Relaxed structures: Hf3AlN

In Hf3AlN, one Hf atom in 18 (15-fold site) was replaced by Mg or Ru. All runs used one cell of 30 atoms, in which the atoms and the lattice relaxed.

Mg substituting for Hf (15-fold site) in Hf3AlN (Cmcm), 1 in 18, relaxed in r2SCAN:
30
Lattice="4.9612 -5.6843 0.0018 -4.9612 -5.6843 0.0018 0 0.0029 -8.8338" pbc="T T T"
N 1.654 -5.673 -8.818
Mg -3.307 -7.182 -8.479
Hf -0.009 -7.136 -8.47
Hf 3.316 -7.136 -8.47
Hf 0.006 -10.892 -6.641
Al -1.666 -8.559 -6.624
Al 1.654 -8.576 -6.633
Hf -1.66 -5.208 -6.643
Hf 1.654 -5.224 -6.616
Al 0.012 -2.874 -6.626
Hf -0.007 -7.148 -4.804
Hf 3.314 -7.148 -4.804
Hf -3.307 -7.137 -4.741
N -4.956 -5.678 -4.392
N -1.659 -5.678 -4.392
N 1.654 -5.683 -4.414
Hf -3.307 -4.217 -4.037
Hf 0.001 -4.22 -4.04
Hf 3.306 -4.22 -4.04
Al 0.009 -8.479 -2.203
Hf -1.624 -6.181 -2.189
Hf 1.654 -6.165 -2.203
Al -1.662 -2.795 -2.205
Al 1.654 -2.813 -2.229
Hf -0.029 -0.497 -2.191
Hf -3.307 -4.247 -0.373
Hf 0.007 -4.214 -0.379
Hf 3.301 -4.214 -0.379
N -0.015 -11.333 0
N -1.639 -5.649 -0.002

Mg substituting for Hf (15-fold site) in Hf3AlN (Cmcm), 1 in 18, relaxed in PBEsol:
30
Lattice="4.9278 -5.6484 0.0028 -4.9278 -5.6484 0.0028 0 0.0043 -8.8077" pbc="T T T"
N 1.643 -5.635 -8.791
Mg -3.285 -7.141 -8.464
Hf -0.008 -7.084 -8.453
Hf 3.293 -7.084 -8.453
Hf 0.007 -10.839 -6.62
Al -1.648 -8.499 -6.6
Al 1.643 -8.517 -6.612
Hf -1.65 -5.191 -6.623
Hf 1.643 -5.202 -6.595
Al 0.005 -2.85 -6.603
Hf -0.006 -7.093 -4.777
Hf 3.291 -7.093 -4.777
Hf -3.285 -7.086 -4.717
N 0.003 -11.289 -4.378
N -1.645 -5.641 -4.381
N 1.643 -5.645 -4.398
Hf -3.285 -4.196 -4.036
Hf 0.001 -4.198 -4.035
Hf 3.284 -4.198 -4.035
Al 0.008 -8.43 -2.195
Hf -1.62 -6.127 -2.18
Hf 1.643 -6.107 -2.196
Al -1.651 -2.781 -2.198
Al 1.643 -2.799 -2.222
Hf -0.022 -0.479 -2.183
Hf -3.285 -4.224 -0.365
Hf 0.009 -4.187 -0.371
Hf 3.276 -4.187 -0.371
N -0.015 -11.266 0.005
N -1.627 -5.617 0.002

Mg substituting for Hf (15-fold site) in Hf3AlN (Cmcm), 1 in 18, relaxed in r2SCAN+D3(BJ)-ATM:
30
Lattice="4.9494 -5.6656 0.0011 -4.9494 -5.6656 0.0011 0 0.0017 -8.8119" pbc="T T T"
N 1.65 -5.655 -8.797
Mg -3.3 -7.159 -8.458
Hf -0.01 -7.116 -8.449
Hf 3.309 -7.116 -8.449
Hf 0.006 -10.855 -6.626
Al -1.664 -8.53 -6.609
Al 1.65 -8.547 -6.618
Hf -1.656 -5.189 -6.627
Hf 1.65 -5.207 -6.6
Al 0.014 -2.864 -6.61
Hf -0.007 -7.127 -4.795
Hf 3.307 -7.127 -4.795
Hf -3.3 -7.116 -4.73
N -4.944 -5.659 -4.382
N -1.655 -5.659 -4.382
N 1.65 -5.665 -4.404
Hf -3.3 -4.201 -4.027
Hf 0.001 -4.204 -4.029
Hf 3.298 -4.204 -4.029
Al 0.009 -8.453 -2.199
Hf -1.621 -6.164 -2.184
Hf 1.65 -6.146 -2.198
Al -1.659 -2.787 -2.2
Al 1.65 -2.804 -2.222
Hf -0.029 -0.498 -2.185
Hf -3.3 -4.231 -0.373
Hf 0.006 -4.198 -0.38
Hf 3.293 -4.198 -0.38
N -0.013 -11.297 -0.002
N -1.637 -5.631 -0.003

Mg substituting for Hf (15-fold site) in Hf3AlN (Cmcm), 1 in 18, relaxed in HSE06:
30
Lattice="4.966 -5.6956 0.0034 -4.966 -5.6956 0.0034 0 0.0053 -8.8421" pbc="T T T"
N 1.655 -5.678 -8.825
Mg -3.311 -7.199 -8.483
Hf -0.005 -7.137 -8.478
Hf 3.315 -7.137 -8.478
Hf 0.009 -10.917 -6.646
Al -1.658 -8.571 -6.626
Al 1.655 -8.593 -6.637
Hf -1.664 -5.221 -6.65
Hf 1.655 -5.226 -6.621
Al 0.003 -2.876 -6.629
Hf -0.005 -7.151 -4.806
Hf 3.316 -7.151 -4.806
Hf -3.311 -7.144 -4.738
N -4.958 -5.687 -4.393
N -1.664 -5.687 -4.393
N 1.655 -5.691 -4.418
Hf -3.311 -4.232 -4.041
Hf 0.002 -4.234 -4.045
Hf 3.309 -4.234 -4.045
Al 0.012 -8.497 -2.202
Hf -1.617 -6.195 -2.189
Hf 1.655 -6.175 -2.203
Al -1.668 -2.801 -2.205
Al 1.655 -2.819 -2.23
Hf -0.038 -0.499 -2.192
Hf -3.311 -4.265 -0.371
Hf 0.009 -4.226 -0.377
Hf 3.302 -4.226 -0.377
N -0.014 -11.357 0.001
N -1.641 -5.661 -0.002

Ru substituting for Hf (15-fold site) in Hf3AlN (Cmcm), 1 in 18, relaxed in r2SCAN:
30
Lattice="4.9368 -5.635 -0.0095 -4.9368 -5.635 -0.0095 0 -0.0149 -8.8024" pbc="T T T"
N 1.646 -5.63 -8.799
Hf -0.014 -7.112 -8.454
Hf 3.305 -7.112 -8.454
Ru -3.291 -7.259 -8.433
Hf -0.01 -10.795 -6.658
Al 1.646 -8.52 -6.624
Al -1.728 -8.443 -6.649
Hf -1.636 -5.16 -6.648
Hf 1.646 -5.179 -6.606
Al 0.082 -2.808 -6.639
Hf -0.002 -7.093 -4.813
Hf 3.293 -7.093 -4.813
Hf -3.291 -7.074 -4.743
N -1.632 -5.638 -4.391
N 1.646 -5.637 -4.404
N 4.924 -5.638 -4.391
Hf -3.291 -4.196 -4.041
Hf 0.001 -4.176 -4.022
Hf 3.291 -4.176 -4.022
Al 0.032 -8.416 -2.219
Hf -1.631 -6.157 -2.18
Hf 1.646 -6.108 -2.199
Al -1.678 -2.781 -2.21
Al 1.646 -2.753 -2.168
Hf -0.014 -0.522 -2.171
Hf -3.291 -4.251 -0.361
Hf 0.019 -4.138 -0.387
Hf 3.272 -4.138 -0.387
N -1.632 -5.632 -0.017
N 4.923 -5.632 -0.017

Ru substituting for Hf (15-fold site) in Hf3AlN (Cmcm), 1 in 18, relaxed in PBEsol:
30
Lattice="4.9022 -5.6 -0.0106 -4.9022 -5.6 -0.0106 0 -0.0165 -8.7761" pbc="T T T"
N 1.634 -5.61 -8.771
Ru -3.268 -7.122 -8.439
Hf -0.021 -7.071 -8.443
Hf 3.289 -7.071 -8.443
Hf -0.006 -10.739 -6.633
Al 1.634 -8.46 -6.607
Al -1.736 -8.387 -6.637
Hf 1.634 -5.186 -6.584
Hf -1.628 -5.139 -6.622
Al 0.102 -2.787 -6.626
Hf -0.007 -7.05 -4.789
Hf 3.275 -7.05 -4.789
Hf -3.268 -7.026 -4.717
N -1.619 -5.603 -4.38
N 1.634 -5.606 -4.387
N 4.887 -5.603 -4.38
Hf -3.268 -4.173 -4.04
Hf 0.002 -4.156 -4.022
Hf 3.266 -4.156 -4.022
Al 0.026 -8.372 -2.216
Hf -1.624 -6.108 -2.179
Hf 1.634 -6.06 -2.194
Al -1.66 -2.772 -2.206
Hf -0.01 -0.508 -2.168
Al 1.634 -2.741 -2.15
Hf -3.268 -4.23 -0.354
Hf 0.017 -4.126 -0.373
Hf 3.251 -4.126 -0.373
N -1.622 -5.601 -0.014
N 4.891 -5.601 -0.014

Ru substituting for Hf (15-fold site) in Hf3AlN (Cmcm), 1 in 18, relaxed in r2SCAN+D3(BJ)-ATM:
30
Lattice="4.9263 -5.6175 -0.0103 -4.9263 -5.6175 -0.0103 0 -0.0161 -8.7805" pbc="T T T"
N 1.642 -5.613 -8.778
Ru -3.284 -7.243 -8.411
Hf -0.013 -7.092 -8.432
Hf 3.297 -7.092 -8.432
Hf -0.009 -10.761 -6.643
Al 1.642 -8.494 -6.608
Al -1.721 -8.418 -6.632
Hf 1.642 -5.158 -6.591
Hf -1.633 -5.143 -6.632
Al 0.078 -2.801 -6.622
Hf -0.001 -7.073 -4.803
Hf 3.285 -7.073 -4.803
Hf -3.284 -7.055 -4.736
N -1.629 -5.622 -4.381
N 1.642 -5.619 -4.394
N 4.913 -5.622 -4.381
Hf -3.284 -4.182 -4.03
Hf 0 -4.161 -4.011
Hf 3.284 -4.161 -4.011
Al 0.033 -8.391 -2.215
Hf -1.628 -6.14 -2.176
Hf 1.642 -6.091 -2.195
Al -1.675 -2.773 -2.205
Al 1.642 -2.746 -2.164
Hf -0.014 -0.523 -2.166
Hf -3.284 -4.234 -0.361
Hf 0.018 -4.123 -0.388
Hf 3.266 -4.123 -0.388
N -1.63 -5.616 -0.018
N 4.914 -5.616 -0.018

Ru substituting for Hf (15-fold site) in Hf3AlN (Cmcm), 1 in 18, relaxed in HSE06:
30
Lattice="4.9335 -5.6529 -0.0104 -4.9335 -5.6529 -0.0104 0 -0.0163 -8.8118" pbc="T T T"
N 1.645 -5.647 -8.803
Ru -3.289 -7.211 -8.453
Hf -0.012 -7.135 -8.467
Hf 3.301 -7.135 -8.467
Hf -0.017 -10.825 -6.665
Al -1.745 -8.464 -6.668
Hf -1.628 -5.172 -6.655
Al 0.1 -2.811 -6.658
Al 1.645 -8.552 -6.631
Hf 1.645 -5.21 -6.609
Hf 0 -7.112 -4.819
Hf 3.289 -7.112 -4.819
Hf -3.289 -7.092 -4.741
N -1.631 -5.663 -4.396
N 1.645 -5.657 -4.407
N 4.92 -5.663 -4.396
Hf -3.289 -4.222 -4.047
Hf 0.002 -4.202 -4.032
Hf 3.287 -4.202 -4.032
Al 0.027 -8.443 -2.227
Hf -1.627 -6.178 -2.183
Hf 1.645 -6.127 -2.199
Al -1.672 -2.79 -2.216
Al 1.645 -2.764 -2.157
Hf -0.017 -0.526 -2.173
Hf -3.289 -4.269 -0.357
Hf 0.014 -4.169 -0.383
Hf 3.275 -4.169 -0.383
N -1.637 -5.65 -0.019
N 4.926 -5.65 -0.019

Ru substituting for Hf (15-fold site) in Hf3AlN (Cmcm), 1 in 18, relaxed in HISS:
30
Lattice="4.9212 -5.6455 -0.0092 -4.9212 -5.6455 -0.0092 0 -0.0146 -8.7838" pbc="T T T"
N 1.64 -5.634 -8.773
Ru -3.281 -7.201 -8.42
Hf -0.013 -7.129 -8.436
Hf 3.294 -7.129 -8.436
Hf -0.017 -10.807 -6.642
Al -1.739 -8.456 -6.646
Al 1.64 -8.541 -6.608
Hf -1.624 -5.161 -6.633
Hf 1.64 -5.201 -6.587
Al 0.099 -2.811 -6.637
Hf 0 -7.106 -4.805
Hf 3.281 -7.106 -4.805
Hf -3.281 -7.084 -4.727
N -1.628 -5.656 -4.38
N 4.909 -5.656 -4.38
N 1.64 -5.649 -4.391
Hf -3.281 -4.213 -4.028
Hf 0.002 -4.194 -4.017
Hf 3.279 -4.194 -4.017
Al 0.024 -8.426 -2.218
Hf -1.624 -6.171 -2.176
Hf 1.64 -6.123 -2.19
Al -1.664 -2.781 -2.209
Hf -0.016 -0.525 -2.167
Al 1.64 -2.759 -2.15
Hf -3.281 -4.253 -0.358
Hf 0.01 -4.166 -0.382
Hf 3.271 -4.166 -0.382
N -1.634 -5.639 -0.022
N 4.915 -5.639 -0.022
